Relaxed structures: CsICl2

Films of CsICl2 with (10-10) faces were cut to different thicknesses. Each has the bulk's composition, and bare surfaces. The in-plane lattice was held at the bulk's, and all atoms relaxed.

CsICl2 (R-3m), relaxed in LDA (SIESTA):
{"group": "R-3m", "cell": {"a": 5.972, "c": 12.109}, "sites": [["Cl", "6c", 0, 0, 0.2887], ["Cs", "3a", 0, 0, 0], ["I", "3b", 0, 0, 0.5]]}

The (10-10) surface of CsICl2 (R-3m), 3.6 Å film, relaxed in r2SCAN (VASP):
8
Lattice="6.3414 0 0 0 12.4418 0 0 0 14.7941" pbc="T T F"
Cl 3.171 0.499 4.182
I 3.171 10.954 5.701
Cs 3.171 2.513 6.891
Cl 3.171 8.869 7.311
Cl 0 3.573 7.483
Cs 0 9.928 7.903
I 0 1.488 9.093
Cl 0 11.943 10.613

The (10-10) surface of CsICl2 (R-3m), 3.6 Å film, relaxed in PBEsol (GPAW):
8
Lattice="6.1997 0 0 0 12.3144 0 0 0 14.7941" pbc="T T F"
Cl 3.1 0.497 4.198
I 3.1 10.829 5.727
Cs 3.1 2.427 6.886
Cl 3.1 8.771 7.337
Cl 0 3.544 7.457
Cs 0 9.888 7.908
I 0 1.486 9.067
Cl 0 11.817 10.596

The (10-10) surface of CsICl2 (R-3m), 5.4 Å film, relaxed in r2SCAN (VASP):
12
Lattice="6.3414 0 0 0 12.4418 0 0 0 16.5882" pbc="T T F"
Cl 3.171 0.395 6.376
Cl 3.171 7.691 6.427
I 3.171 10.294 6.352
Cs 3.171 4.059 6.742
Cl 0 4.604 7.835
I 0 2.074 8.294
Cs 0 8.295 8.294
Cl 0 11.985 8.753
Cs 3.171 0.089 9.846
Cl 3.171 3.752 10.213
I 3.171 6.295 10.236
Cl 3.171 8.899 10.161

The (10-10) surface of CsICl2 (R-3m), 5.4 Å film, relaxed in PBEsol (GPAW):
12
Lattice="6.1997 0 0 0 12.3144 0 0 0 16.5882" pbc="T T F"
Cl 3.1 0.42 6.41
I 3.1 10.195 6.391
Cl 3.1 7.607 6.466
Cs 3.1 4.009 6.781
Cl 0 4.574 7.844
I 0 2.052 8.294
Cs 0 8.21 8.294
Cl 0 11.845 8.744
Cs 3.1 0.096 9.807
Cl 3.1 8.812 10.122
Cl 3.1 3.685 10.178
I 3.1 6.225 10.197

The (10-10) surface of CsICl2 (R-3m), 7.2 Å film, relaxed in r2SCAN (VASP):
16
Lattice="6.3414 0 0 0 12.4418 0 0 0 18.3823" pbc="T T F"
I 3.171 10.276 6.424
Cl 3.171 0.36 6.492
Cl 3.171 7.654 6.461
Cs 3.171 4.071 6.816
Cl 0 4.742 8.002
I 0 2.077 8.13
Cs 0 8.397 8.283
Cl 0 12.054 8.307
Cl 3.171 8.682 10.076
Cs 3.171 12.339 10.099
I 3.171 6.218 10.252
Cl 3.171 3.553 10.38
Cs 0 4.224 11.566
Cl 0 0.641 11.922
Cl 0 7.935 11.89
I 0 10.461 11.959

The (10-10) surface of CsICl2 (R-3m), 7.2 Å film, relaxed in PBEsol (GPAW):
16
Lattice="6.1997 0 0 0 12.3144 0 0 0 18.3823" pbc="T T F"
Cl 3.1 7.572 6.497
I 3.1 10.176 6.479
Cl 3.1 0.387 6.559
Cs 3.1 4.03 6.866
Cl 0 4.706 8.025
I 0 2.068 8.155
Cs 0 8.329 8.299
Cl 0 11.914 8.342
Cl 3.1 8.61 10.04
Cs 3.1 12.195 10.084
I 3.1 6.142 10.228
Cl 3.1 3.504 10.357
Cs 0 4.179 11.516
Cl 0 7.823 11.823
Cl 0 0.638 11.885
I 0 10.348 11.903

The (10-10) surface of CsICl2 (R-3m), 7.2 Å film, relaxed in LDA (SIESTA):
16
Lattice="5.9717 0 0 0 12.113 0 0 0 18.3823" pbc="T T F"
I 2.986 10.023 6.626
Cl 2.986 0.446 6.687
Cl 2.986 7.405 6.705
Cs 2.986 3.996 6.908
Cl 0 4.702 8.138
I 0 2.045 8.178
Cs 0 8.173 8.338
Cl 0 11.674 8.294
Cs 2.986 12.015 10.044
Cl 2.986 8.514 10.089
Cl 2.986 3.374 10.244
I 2.986 6.03 10.204
Cs 0 4.08 11.475
Cl 0 0.671 11.677
Cl 0 7.629 11.695
I 0 10.166 11.756
